Relaxed structures: SiO2

Biaxial strain was applied to SiO2 in the (001) plane. Positive strain is tensile. The atoms and the rest of the lattice relaxed, so that the only stress is the imposed one.

SiO2 (C2/c), -0.75% biaxial strain in the (001) plane, relaxed in PBE (GPAW):
{"group": "C2/c", "cell": {"a": 8.885, "b": 4.962, "c": 8.984, "beta": 112.21}, "sites": [["O", "4c", 0.25, 0.25, 0], ["O", "4e", 0, 0.0477, 0.75], ["O", "8f", 0.1963, 0.4061, 0.6982], ["Si", "8f", 0.188, 0.1553, 0.8133]]}

SiO2 (C2/c), -1.5% biaxial strain in the (001) plane, relaxed in PBE (GPAW):
{"group": "C2/c", "cell": {"a": 8.818, "b": 4.925, "c": 8.989, "beta": 112.34}, "sites": [["O", "4c", 0.25, 0.25, 0], ["O", "4e", 0, 0.0377, 0.75], ["O", "8f", 0.1925, 0.4052, 0.697], ["Si", "8f", 0.1882, 0.1525, 0.8137]]}

SiO2 (C2/c), -2.25% biaxial strain in the (001) plane, relaxed in PBE (GPAW) (doubtful):
{"group": "C2/c", "cell": {"a": 8.751, "b": 4.887, "c": 9.002, "beta": 112.47}, "sites": [["O", "4c", 0.25, 0.25, 0], ["O", "4e", 0, 0.0286, 0.75], ["O", "8f", 0.1887, 0.4058, 0.6962], ["Si", "8f", 0.1884, 0.1506, 0.8141]]}

SiO2 (C2/c), -2.25% biaxial strain in the (001) plane, other dimensions held, relaxed in PBE (GPAW):
{"group": "C2/c", "cell": {"a": 8.751, "b": 4.887, "c": 8.95, "beta": 111.61}, "sites": [["O", "4c", 0.25, 0.25, 0], ["O", "4e", 0, 0.0293, 0.75], ["O", "8f", 0.1899, 0.4028, 0.6955], ["Si", "8f", 0.188, 0.1493, 0.8142]]}
